Relaxed structures: VO2

Films of VO2 with (100) faces were cut to different thicknesses. Each has the bulk's composition, and bare surfaces. The in-plane lattice was held at the bulk's, and all atoms relaxed.

The (100) surface of VO2 (P42/mnm), 4.5 Å film, spin-polarized, relaxed in PBEsol (GPAW):
6
Lattice="4.5543 0 0 0 2.8159 0 0 0 17.0933" pbc="T T F"
O 3.811 1.408 6.472
V 4.324 0 7.468
O 0.973 1.408 8.197
O 3.25 0 8.897
V 2.047 1.408 9.625
O 1.534 0 10.621

The (100) surface of VO2 (P42/mnm), 6.8 Å film, spin-polarized, relaxed in PBEsol (GPAW):
9
Lattice="4.5543 0 0 0 2.8159 0 0 0 19.3624" pbc="T T F"
O 4.005 1.408 6.435
V 4.476 0 7.467
O 1.062 1.408 8.203
O 3.286 0 8.785
V 2.277 1.408 9.681
O 1.268 0 10.577
O 3.492 1.408 11.16
V 0.078 0 11.895
O 0.55 1.408 12.927

The (100) surface of VO2 (P42/mnm), 9.1 Å film, spin-polarized, relaxed in PBEsol (GPAW):
12
Lattice="4.5543 0 0 0 2.8159 0 0 0 21.6314" pbc="T T F"
O 3.947 1.408 6.424
V 4.391 0 7.467
O 0.996 1.408 8.178
O 3.203 0 8.747
V 2.163 1.408 9.693
O 1.241 0 10.549
O 3.518 1.408 11.082
V 4.44 0 11.939
O 0.926 1.408 12.885
O 3.273 0 13.453
V 2.114 1.408 14.165
O 1.67 0 15.207

The (100) surface of VO2 (P42/mnm), 11.3 Å film, spin-polarized, relaxed in PBEsol (GPAW):
15
Lattice="4.5543 0 0 0 2.8159 0 0 0 23.9005" pbc="T T F"
O 4.05 1.408 6.42
V 4.494 0 7.463
O 1.097 1.408 8.174
O 3.296 0 8.727
V 2.272 1.408 9.699
O 1.343 0 10.54
O 3.619 1.408 11.042
V 0 0 11.95
O 0.935 1.408 12.858
O 3.211 0 13.36
V 2.282 1.408 14.202
O 1.258 0 15.174
O 3.458 1.408 15.726
V 0.06 0 16.438
O 0.504 1.408 17.48
